Computed properties of Na2ZnSnO4 (C2/m)

Na2ZnSnO4 was modelled from Na2CdSnO4 (C2/m; itself made from NaCoO2 by substitution) by replacing Cd by Zn.

The geometry is from PBEsol (Quantum ESPRESSO, 60 Ry cutoff) under symmetry constraints. Single-point runs followed with PBE (VASP). Values from the machine-learned potential SevenNet-0 follow a separate relaxation.

Computing times, on virtual CPUs of a shared server
Method | k-points | One run
PBEsol (Quantum ESPRESSO) | 8×8×5 | 2.3 min on 8 CPUs
PBE (VASP) | 8×8×5 | not given
SevenNet-0 | n/a | under 1 s on 1 CPU
One run is the wall time to compute the 8-atom cell from scratch, at fixed geometry with those k-points, plus any analysis of its bands, orbitals and charges, which differs between methods.

Property | Method and value
Band gap (eV) | PBEsol gives 1.65, PBE gives 1.70
Formation energy (eV/atom) | PBEsol gives −1.683, SevenNet-0 gives −1.664
Volume per atom (Å³) | PBEsol gives 11.49, SevenNet-0 gives 11.94
Bulk modulus (GPa) | SevenNet-0 gives 103
Harmonic-mean electron mass (m_e) | PBE gives 0.303

In PBEsol the gap is nearly direct; the valence edge is mainly O p.

At 0 K, SevenNet-0 finds no imaginary vibration in a supercell of 64 atoms.

The crystal is monoclinic (C2/m). Its primitive cell in POSCAR format:
Na2ZnSnO4
1.0
5.465 -1.5707 -0.043
5.465 1.5707 -0.043
-0.874 0 5.3624
O Na Zn Sn
4 2 1 1
Direct
0.1011 0.1011 0.8567
0.8989 0.8989 0.1433
0.607 0.607 0.3818
0.393 0.393 0.6182
0.7536 0.7536 0.7645
0.2464 0.2464 0.2355
0.5 0.5 0
0 0 0.5

Na has 6 O at 2.38 to 2.41 Å; Zn has 6 O at 2.14 to 2.20 Å; Sn has 6 O at 2.06 to 2.12 Å.